Hf3C2O (C2/m)

The starting structure is a calculated one from the Alexandria database (agm005802233).

Structure relaxed by r2SCAN in the program VASP. Relaxed separately: the machine-learned potential MACE-MPA-0.

Computing times, on virtual CPUs of a shared Intel Xeon server
Method | k-points | One run
r2SCAN (VASP) | 9×9×9 | not given
r2SCAN (GPAW) | 9×9×9 | 65 min on 8 CPUs
v2-sregTM (VASP) | 9×9×9 | not given
MACE-MPA-0 | n/a | under 1 s on 1 CPU
One run is the wall time to compute the 12-atom cell from scratch, at fixed geometry with those k-points, plus any analysis of its bands, orbitals and charges, which differs between methods.

The formation energy's elemental references include diamond-cubic C. The density of states is a broadened average over interpolated bands, and can be 20% or more from the value at the Fermi level itself.

The crystal is monoclinic (C2/m). Its primitive cell in fractional coordinates:
a, b, c = 3.25, 5.665, 8.594 Å; α, β, γ = 77.49°, 100.9°, 106.67°
C 0 0 0
C 0 0.5 0.5
C 0.6647 0.9986 0.3307
C 0.3353 0.0014 0.6693
O 0.6711 0.4982 0.8441
O 0.3289 0.5018 0.1559
Hf 0.9925 0.2411 0.7439
Hf 0.0075 0.7589 0.2561
Hf 0.6651 0.7543 0.5758
Hf 0.3349 0.2457 0.4242
Hf 0.655 0.2231 0.0868
Hf 0.345 0.7769 0.9132

At 0 K, MACE-MPA-0 finds no imaginary vibration in a supercell of 24 atoms.

Property | r2SCAN | MACE-MPA-0
Formation energy (eV/atom) | −1.768 | −1.632
Volume per atom (Å³) | 12.22 | 12.27
Bulk modulus (GPa) | n/a | 236
Density of states within 0.4 eV of E_F (states/eV per atom) | 0.22 | n/a

It has no band gap in r2SCAN, and the states at the Fermi level are mainly Hf d.